Trigonal Ti4CrFe2Co from first principles

This crystal was derived from Ti4CrFe2Ni (R3m; itself made from Ti2MnCo by substitution) by replacing Ni by Co.

PBE: plane-wave DFT, gave the structure
SevenNet-0: machine-learned potential, relaxed for itself

Computing times, on virtual CPUs of a shared Intel Xeon (Granite Rapids) server
Method | k-points | One run
PBE | 11×11×11 | 80 s on 4 CPUs
r2SCAN | 11×11×11 | 5.9 min on 1 CPU
SevenNet-0 | n/a | under 1 s on 1 CPU
One run is the wall time to compute the 8-atom cell from scratch, at fixed geometry with those k-points, plus any analysis of its bands, orbitals and charges, which differs between methods.

The density of states is a broadened average over interpolated bands, and can be 20% or more from the value at the Fermi level itself. The properties listed below are for a state with no moment on Co, Cr or Fe.

The crystal is trigonal (R3m). Its primitive cell in extended XYZ format, in Å:
8
Lattice="4.2033 0 0 2.1017 -3.6402 0 0 2.4268 -6.8608" pbc="T T T"
Ti 4.203 -2.427 -0.874
Ti 4.203 0 -2.554
Ti 2.102 -1.213 -4.274
Ti 2.102 1.213 -6.022
Cr 2.102 1.213 -3.446
Fe 2.102 -1.213 -6.849
Fe 2.102 -1.213 -1.682
Co 4.203 0 -5.173

At 0 K, SevenNet-0 finds no imaginary vibration in a supercell of 32 atoms.

Formation energy (eV/atom): PBE gives −0.313, SevenNet-0 gives −0.403
Volume per atom (Å³): PBE gives 13.12, SevenNet-0 gives 13.22
Bulk modulus (GPa): SevenNet-0 gives 201
Density of states at E_F (states/eV per atom): PBE gives 0.63

It has no band gap in PBE, and the states at the Fermi level are mainly Cr d, Ti d and Fe d.